Relaxed structures: TaNO

Films of TaNO with (001) faces were cut to different thicknesses. Each has the bulk's composition, and bare surfaces. The in-plane lattice was held at the bulk's, and all atoms relaxed.

The (001) surface of TaNO (C2/m), 6.4 Å film, relaxed in r2SCAN (VASP):
12
Lattice="3.864 0 0 -1.932 6.5438 0 0 0 17.6249" pbc="T T F"
N 1.932 3 6.451
N 0 5.563 6.463
O 0 1.238 6.801
Ta 0 3.709 6.811
Ta 1.932 0.88 7.039
O 0 3.693 8.717
O 1.932 0.817 8.908
Ta 0 3.63 10.586
Ta 1.932 0.8 10.814
O 1.932 3.271 10.824
N 0 1.51 11.174
N 0 5.491 11.162

The (001) surface of TaNO (C2/m), 12.8 Å film, relaxed in r2SCAN (VASP):
24
Lattice="3.864 0 0 -1.932 6.5438 0 0 0 24.009" pbc="T T F"
N 0 5.561 6.438
N 1.932 3.009 6.45
O 0 1.247 6.761
Ta 0 3.714 6.825
Ta 1.932 0.885 6.988
O 0 3.726 8.734
O 1.932 0.81 8.858
Ta 0 3.603 10.636
O 1.932 3.178 10.651
Ta 1.932 0.822 10.783
N 0 1.429 11.057
N 0 5.496 11.134
N 0 3.523 12.875
N 1.932 1.047 12.952
Ta 0 1.654 13.226
Ta 0 5.416 13.372
O 1.932 5.841 13.358
O 0 1.665 15.151
O 0 5.293 15.275
Ta 0 1.59 17.021
O 1.932 1.228 17.248
Ta 0 5.305 17.184
N 0 3.458 17.571
N 1.932 6.011 17.559

The (001) surface of TaNO (C2/m), 19.2 Å film, relaxed in r2SCAN (VASP):
36
Lattice="3.864 0 0 -1.932 6.5438 0 0 0 30.393" pbc="T T F"
N 1.932 3.01 6.436
N 0 5.561 6.426
O 0 1.248 6.746
Ta 0 3.714 6.81
Ta 1.932 0.886 6.974
O 0 3.724 8.719
O 1.932 0.813 8.844
O 1.932 3.18 10.636
Ta 0 3.595 10.619
Ta 1.932 0.831 10.77
N 0 1.435 11.037
N 0 5.497 11.115
N 1.932 1.053 12.933
N 0 3.519 12.863
Ta 0 1.65 13.245
Ta 0 5.415 13.316
O 1.932 5.847 13.34
O 0 1.674 15.155
O 0 5.311 15.238
O 1.932 1.139 17.053
Ta 0 1.57 17.077
Ta 0 5.335 17.148
N 0 3.466 17.53
N 1.932 5.932 17.46
N 0 1.488 19.278
N 0 5.551 19.356
Ta 1.932 6.154 19.623
Ta 0 3.39 19.774
O 1.932 3.805 19.757
O 1.932 6.172 21.549
O 0 3.261 21.674
Ta 1.932 6.099 23.419
Ta 0 3.271 23.583
O 0 5.738 23.647
N 0 1.424 23.967
N 1.932 3.976 23.957
